TaZr2Mn (Immm)

TaZr2Mn was derived from HfNb2Mn (Immm) by replacing Hf by Ta, then replacing Nb by Zr.

We optimised the atoms and lattice with plane-wave r2SCAN in our DFT code, keeping the symmetry. For comparison we relaxed it with the hybrid HSE06 (our DFT code), PBEsol (our DFT code) and the machine-learned potential MACE-MPA-0.

Computing times, on virtual CPUs of a shared Intel Xeon server
Method | k-points | One run
r2SCAN (our DFT code) | 12×12×12 | 1.7 min on 1 CPU
PBEsol (our DFT code) | 12×12×12 | 68 s on 1 CPU
r2SCAN+rVV10 (our DFT code) | 12×12×12 | 80 s on 1 CPU
TM (VASP) | 12×12×12 | not given
HSE06 (our DFT code) | 10×10×10 | 43 s on 8 CPUs
HISS (our DFT code) | 10×10×10 | 55 s on 8 CPUs
MACE-MPA-0 | n/a | under 1 s on 1 CPU
One run is the wall time to compute the 4-atom cell from scratch, at fixed geometry with those k-points, plus any analysis of its bands, orbitals and charges, which differs between methods.

The properties listed below are for a state with no moment on Mn. The formation energy's elemental references include antiferromagnetic fcc Mn. HSE06 tends to make a metal's bands too wide and its moments too large, so a GGA is often nearer to measurement. The density of states is a broadened average over interpolated bands, and can be 20% or more from the value at the Fermi level itself.

{"space_group": "Immm (No. 71)", "abc_angstrom": [3.24, 4.744, 9.442], "angles": [90, 90, 90], "sites": [["Mn", "2c", 0, 0, 0.5], ["Zr", "4j", 0, 0.5, 0.2183], ["Ta", "2a", 0, 0, 0]]}

Formation energy (eV/atom): r2SCAN gives 0.198, HSE06 gives 0.468, PBEsol gives 0.086, MACE-MPA-0 gives 0.098
Volume per atom (Å³): r2SCAN gives 18.14, HSE06 gives 18.24, PBEsol gives 17.50, MACE-MPA-0 gives 18.06
Bulk modulus (GPa): HSE06 gives 141, PBEsol gives 147, MACE-MPA-0 gives 134
Density of states at E_F (states/eV per atom): r2SCAN gives 0.89, HSE06 gives 0.68, PBEsol gives 0.99
Shear modulus (GPa): HSE06 gives 65, PBEsol gives 51, MACE-MPA-0 gives 41
Debye temperature from elasticity (K): HSE06 gives 331, PBEsol gives 293, MACE-MPA-0 gives 263

It has no band gap in r2SCAN, and the states at the Fermi level are mainly Zr d and Ta d. It has none in HSE06 or HISS either.

At 0 K, r2SCAN finds no imaginary vibration at the zone centre. In r2SCAN it is unstable against its elements.